Mn6PbGeC2 (P4/mmm)

Mn6PbGeC2 was modelled from Mn6SnGeC2 (P4/mmm; itself made from Mn3SnC by substitution) by replacing Sn by Pb.

How was it computed?
The geometry is from PBE (Quantum ESPRESSO, 60 Ry cutoff) under symmetry constraints. Single-point runs followed with r2SCAN (VASP). Values from the machine-learned potential MACE-MPA-0 follow a separate relaxation.

Computing times, on virtual CPUs of a shared server
Method | k-points | One run
PBE (Quantum ESPRESSO) | 9×9×4 | 4.9 min on 16 CPUs
r2SCAN (VASP) | 9×9×4 | not given
MACE-MPA-0 | n/a | under 1 s on 1 CPU
One run is the wall time to compute the 10-atom cell from scratch, at fixed geometry with those k-points, plus any analysis of its bands, orbitals and charges, which differs between methods.

The density of states is a broadened average over interpolated bands, and can be 20% or more from the value at the Fermi level itself. The formation energy's elemental references include diamond-cubic C and antiferromagnetic fcc Mn. The spins were started parallel, and another order may lie lower. A review of the runs doubts the density of states, as the average over energy may be far from the value at the Fermi level itself, and can even change the other way.

Where are the atoms?
The crystal is tetragonal (P4/mmm). Its primitive cell in fractional coordinates:
a, b, c = 3.858, 3.858, 7.857 Å; α, β, γ = 90°, 90°, 90°
C 0.5 0.5 0.2524
C 0.5 0.5 0.7476
Mn 0.5 0.5 0
Mn 0.5 0 0.2752
Mn 0 0.5 0.2752
Mn 0.5 0.5 0.5
Mn 0.5 0 0.7248
Mn 0 0.5 0.7248
Ge 0 0 0.5
Pb 0 0 0

What does the calculation predict?
Formation energy (eV/atom): PBE gives 0.038, MACE-MPA-0 gives −0.039
Spin moment per atom (μB): PBE gives 0.79, r2SCAN gives 1.64
Volume per atom (Å³): PBE gives 11.70, MACE-MPA-0 gives 12.39
Bulk modulus (GPa): MACE-MPA-0 gives 118
Density of states at E_F (states/eV per atom): PBE gives 0.82, r2SCAN gives 0.67

It has no band gap in PBE, and the states at the Fermi level are mainly Mn d.

What is known of its stability?
At 0 K, MACE-MPA-0 finds no imaginary vibration in a supercell of 40 atoms. In PBE it is unstable against its elements.